Crystal record: W2CO (Cc)

The starting structure is that of MoN (P6_3mc), with Mo replaced by W and N replaced by equal parts of C and O in one ordered arrangement.

Structure relaxed by PBE in a DFT program. Relaxed separately: r2SCAN.

Computing times, on virtual CPUs of a shared Intel Xeon (Granite Rapids) server
Method | k-points | One run
PBE | 7×7×6 | 2.6 min on 2 CPUs
r2SCAN | 7×7×6 | 4 min on 2 CPUs
One run is the wall time to compute the 16-atom cell from scratch, at fixed geometry with those k-points, plus any analysis of its bands, orbitals and charges, which differs between methods.

A machine-learned potential finds that this structure, once disturbed, distorts and gains at least 33 meV per atom. The density of states is a broadened average over interpolated bands, and can be 20% or more from the value at the Fermi level itself. The formation energy's elemental references include diamond-cubic C. The k-mesh alone can make changes of about 3% in the density of states, so its trend here is hardly resolved.

The crystal is monoclinic (Cc). Its primitive cell in extended XYZ format, in Å:
16
Lattice="2.8814 -5.0318 -0.0052 2.8814 5.0318 -0.0052 -0.0081 0 5.9184" pbc="T T T"
C 1.456 -0.835 1.557
C 1.452 0.835 4.516
C 2.868 -1.662 4.464
C 2.872 1.662 1.504
O 4.328 -0.859 1.7
O 4.324 0.859 4.659
O 2.883 3.363 4.378
O 2.887 -3.363 1.419
W 1.432 -2.484 2.97
W 1.436 2.484 0.011
W 2.797 -0.014 0.02
W 2.793 0.014 2.979
W 1.39 2.404 3.039
W 1.394 -2.404 0.08
W 0.105 0.076 2.988
W 0.109 -0.076 0.028

Method | Formation energy (eV/atom) | Volume per atom (Å³) | Density of states within 0.4 eV of E_F (states/eV per atom) | Highest phonon at Γ (cm⁻¹)
PBE | −0.258 | 10.73 | 0.42 | 742
r2SCAN | −0.322 | 10.59 | 0.36 | n/a

It has no band gap in PBE, and the states at the Fermi level are mainly W d. The machine-learned potential PET-OMat-S has no result, as it relaxes the crystal to another structure.

At 0 K, PBE finds it unstable, with imaginary vibration at the zone centre (down to 89i cm⁻¹).